Magnetic moments of ErFeSi (Pnma)

The starting structure is that of LuPtGe (Pnma), with Lu replaced by Er, Pt replaced by Fe, and Ge replaced by Si.

Method
VASP relaxed the atoms and the lattice in PBE, with PBE PAW potentials (Si, Fe_pv, Er_3), a 520 eV cutoff, Gaussian smearing of 0.1 eV and 4×6×4 k-points along the computed cell's own vectors. The spins are collinear and spin–orbit coupling is left out, so no moment has an orbital part. An atom's moment is the part within a sphere round it, so the atoms' moments needn't add up to the cell's. In a test, a search of spin orders like the one below ended with antiparallel spins for three in four known antiferromagnets, and with parallel ones for seven in eight ferromagnets.

Computing times, on virtual CPUs of a shared Intel Xeon server
Method | k-points | Work | Runs | Total CPU time
PBE (VASP) | 4×6×4 | 1 cell of 12 atoms, relaxed | 5 | 7.1 h
A total includes any relaxation, mostly from another method's geometry, and further runs for band edges, spin states, other properties or references, whose cells and meshes can differ.

The 4f electrons of Er are frozen in the core, as in Er³⁺, so no computed moment includes theirs. By Hund's rules the free ion has 9 μB, from spin and orbit together, and a crystal's field can lower that. The PBE formation energy is against the pure elements, each relaxed by the same method, and has no fitted corrections. In a test on known compounds, such values lay typically 0.05 eV per atom from measured enthalpies, and over 0.18 in one case of ten. It doesn't show whether the crystal is stable against other compounds.

Results
Property | Method and value
Net spin moment of the 12-atom cell, without the 4f electrons of Er | PBE gives 1.04 μB
Formation energy | PBE gives −0.594 eV/atom
Volume | PBE gives 16.28 Å³ per atom

In PBE the state given has parallel spins, and no gap or one of under 0.1 eV. Its spins started with sizes of 3 μB on Fe. The crystal was first relaxed from a start with parallel spins, and two other patterns of signs were then tried at that geometry. The first state is the one given. The nearest other had antiparallel spins that cancel, and lay 2 meV per atom of Fe above it. So small a difference leaves the true order open. The relaxation kept the symmetry of the atoms and their starting spins. Any distortions of under 0.02 Å were then averaged out.

Structure
The crystal is orthorhombic (Pnma). Its 12-atom cell in fractional coordinates:
a, b, c = 6.838, 4.189, 6.823 Å; α, β, γ = 90°, 90°, 90°
Si 0.6932 0.25 0.6052
Si 0.1932 0.25 0.8948
Si 0.3068 0.75 0.3948
Si 0.8068 0.75 0.1052
Fe 0.8492 0.25 0.9351
Fe 0.3492 0.25 0.5649
Fe 0.6508 0.75 0.4351
Fe 0.1508 0.75 0.0649
Er 0.4825 0.75 0.8101
Er 0.0175 0.25 0.3101
Er 0.9825 0.75 0.6899
Er 0.5175 0.25 0.1899

Spin moments in μB, without the 4f electrons of Er, in the same order of atoms:
PBE: −0.01 −0.01 −0.01 −0.01 0.27 0.27 0.27 0.27 0.00 0.00 0.00 0.00